Relaxed structures: Ni2FeTaO6

In Ni2FeTaO6, every Fe atom was replaced by Cr, Co or Ru. Each began in the structure of Ni2FeTaO6, and the atoms and the lattice relaxed within its symmetry.

Ni2FeTaO6 (R3), spin-polarized, relaxed in PBEsol:
{"group": "R3", "cell": {"a": 4.992, "c": 14.061}, "sites": [["Fe", "3a", 0, 0, 0.2939], ["Ni", "3a", 0, 0, 0.4955], ["Ni", "3a", 0, 0, 0.9958], ["O", "9b", 0.0022, 0.6911, 0.8981], ["O", "9b", 0.0053, 0.3171, 0.4], ["Ta", "3a", 0, 0, 0.7986]]}

Ni2CrTaO6 (R3), spin-polarized, relaxed in PBEsol:
{"group": "R3", "cell": {"a": 4.969, "c": 13.97}, "sites": [["Cr", "3a", 0, 0, 0.6968], ["Ni", "3a", 0, 0, 0.0058], ["Ni", "3a", 0, 0, 0.5006], ["O", "9b", 0.0289, 0.3501, 0.2706], ["O", "9b", 0.0308, 0.687, 0.7691], ["Ta", "3a", 0, 0, 0.1991]]}

Ni2CoTaO6 (R3), spin-polarized, relaxed in PBEsol:
{"group": "R3", "cell": {"a": 4.967, "c": 13.976}, "sites": [["Co", "3a", 0, 0, 0.705], ["Ni", "3a", 0, 0, 0.0046], ["Ni", "3a", 0, 0, 0.5046], ["O", "9b", 0.0001, 0.6887, 0.1021], ["O", "9b", 0.023, 0.3531, 0.2667], ["Ta", "3a", 0, 0, 0.2012]]}

Ni2RuTaO6 (R3), spin-polarized, relaxed in PBEsol:
{"group": "R3", "cell": {"a": 5.006, "c": 14.153}, "sites": [["Ni", "3a", 0, 0, 0.006], ["Ni", "3a", 0, 0, 0.4999], ["O", "9b", 0.0253, 0.3461, 0.2699], ["O", "9b", 0.0288, 0.6808, 0.7708], ["Ru", "3a", 0, 0, 0.6955], ["Ta", "3a", 0, 0, 0.1982]]}
